Relaxed structures: Al4AsSb3

Biaxial strain was applied to Al4AsSb3 in the (0001) plane. Positive strain is tensile. Indices refer to the conventional cell of the ordered crystal (R3m). On the cubic axes of the simpler crystal in which As and Sb aren't told apart, (0001) is of the type {111}. The atoms and the rest of the lattice relaxed, so that the only stress is the imposed one.

Al4AsSb3 (R3m), +1% biaxial strain in the (0001) plane, relaxed in PBEsol (our DFT code):
{"group": "R3m", "cell": {"a": 4.313, "c": 41.626}, "sites": [["Al", "3a", 0, 0, 0.0036], ["Al", "3a", 0, 0, 0.2511], ["Al", "3a", 0, 0, 0.4986], ["Al", "3a", 0, 0, 0.7461], ["As", "3a", 0, 0, 0.0629], ["Sb", "3a", 0, 0, 0.315], ["Sb", "3a", 0, 0, 0.5626], ["Sb", "3a", 0, 0, 0.8101]]}

Al4AsSb3 (R3m), +1% biaxial strain in the (0001) plane, relaxed in PBE (CP2K):
{"group": "R3m", "cell": {"a": 4.372, "c": 42.19}, "sites": [["Al", "3a", 0, 0, 0.2538], ["Al", "3a", 0, 0, 0.5014], ["Al", "3a", 0, 0, 0.7489], ["Al", "3a", 0, 0, 0.9965], ["As", "3a", 0, 0, 0.9373], ["Sb", "3a", 0, 0, 0.1898], ["Sb", "3a", 0, 0, 0.4374], ["Sb", "3a", 0, 0, 0.685]]}

Al4AsSb3 (R3m), +2% biaxial strain in the (0001) plane, relaxed in PBEsol (our DFT code):
{"group": "R3m", "cell": {"a": 4.356, "c": 41.401}, "sites": [["Al", "3a", 0, 0, 0.0034], ["Al", "3a", 0, 0, 0.2508], ["Al", "3a", 0, 0, 0.4984], ["Al", "3a", 0, 0, 0.746], ["As", "3a", 0, 0, 0.063], ["Sb", "3a", 0, 0, 0.3152], ["Sb", "3a", 0, 0, 0.5628], ["Sb", "3a", 0, 0, 0.8104]]}

Al4AsSb3 (R3m), +2% biaxial strain in the (0001) plane, relaxed in PBE (CP2K):
{"group": "R3m", "cell": {"a": 4.416, "c": 41.995}, "sites": [["Al", "3a", 0, 0, 0.2539], ["Al", "3a", 0, 0, 0.5015], ["Al", "3a", 0, 0, 0.7491], ["Al", "3a", 0, 0, 0.9966], ["As", "3a", 0, 0, 0.9372], ["Sb", "3a", 0, 0, 0.1896], ["Sb", "3a", 0, 0, 0.4372], ["Sb", "3a", 0, 0, 0.6848]]}

Al4AsSb3 (R3m), +3% biaxial strain in the (0001) plane, relaxed in PBEsol (our DFT code):
{"group": "R3m", "cell": {"a": 4.399, "c": 41.183}, "sites": [["Al", "3a", 0, 0, 0.0032], ["Al", "3a", 0, 0, 0.2506], ["Al", "3a", 0, 0, 0.4982], ["Al", "3a", 0, 0, 0.7458], ["As", "3a", 0, 0, 0.0632], ["Sb", "3a", 0, 0, 0.3154], ["Sb", "3a", 0, 0, 0.563], ["Sb", "3a", 0, 0, 0.8106]]}

Al4AsSb3 (R3m), +3% biaxial strain in the (0001) plane, relaxed in r2SCAN (our DFT code):
{"group": "R3m", "cell": {"a": 4.41, "c": 41.38}, "sites": [["Al", "3a", 0, 0, 0.0032], ["Al", "3a", 0, 0, 0.2507], ["Al", "3a", 0, 0, 0.4983], ["Al", "3a", 0, 0, 0.746], ["As", "3a", 0, 0, 0.0629], ["Sb", "3a", 0, 0, 0.3153], ["Sb", "3a", 0, 0, 0.5629], ["Sb", "3a", 0, 0, 0.8106]]}

Al4AsSb3 (R3m), +3% biaxial strain in the (0001) plane, relaxed in PBE (CP2K):
{"group": "R3m", "cell": {"a": 4.459, "c": 41.806}, "sites": [["Al", "3a", 0, 0, 0.254], ["Al", "3a", 0, 0, 0.5017], ["Al", "3a", 0, 0, 0.7493], ["Al", "3a", 0, 0, 0.9968], ["As", "3a", 0, 0, 0.9371], ["Sb", "3a", 0, 0, 0.1894], ["Sb", "3a", 0, 0, 0.4371], ["Sb", "3a", 0, 0, 0.6847]]}

Al4AsSb3 (R3m), +3% biaxial strain in the (0001) plane, other dimensions held, relaxed in PBEsol (our DFT code):
{"group": "R3m", "cell": {"a": 4.399, "c": 41.857}, "sites": [["Al", "3a", 0, 0, 0.0034], ["Al", "3a", 0, 0, 0.2509], ["Al", "3a", 0, 0, 0.4985], ["Al", "3a", 0, 0, 0.7461], ["As", "3a", 0, 0, 0.0628], ["Sb", "3a", 0, 0, 0.3151], ["Sb", "3a", 0, 0, 0.5628], ["Sb", "3a", 0, 0, 0.8104]]}

Al4AsSb3 (R3m), +3% biaxial strain in the (0001) plane, other dimensions held, relaxed in PBE (CP2K):
{"group": "R3m", "cell": {"a": 4.459, "c": 42.388}, "sites": [["Al", "3a", 0, 0, 0.2538], ["Al", "3a", 0, 0, 0.5015], ["Al", "3a", 0, 0, 0.7491], ["Al", "3a", 0, 0, 0.9967], ["As", "3a", 0, 0, 0.9374], ["Sb", "3a", 0, 0, 0.1895], ["Sb", "3a", 0, 0, 0.4372], ["Sb", "3a", 0, 0, 0.6848]]}
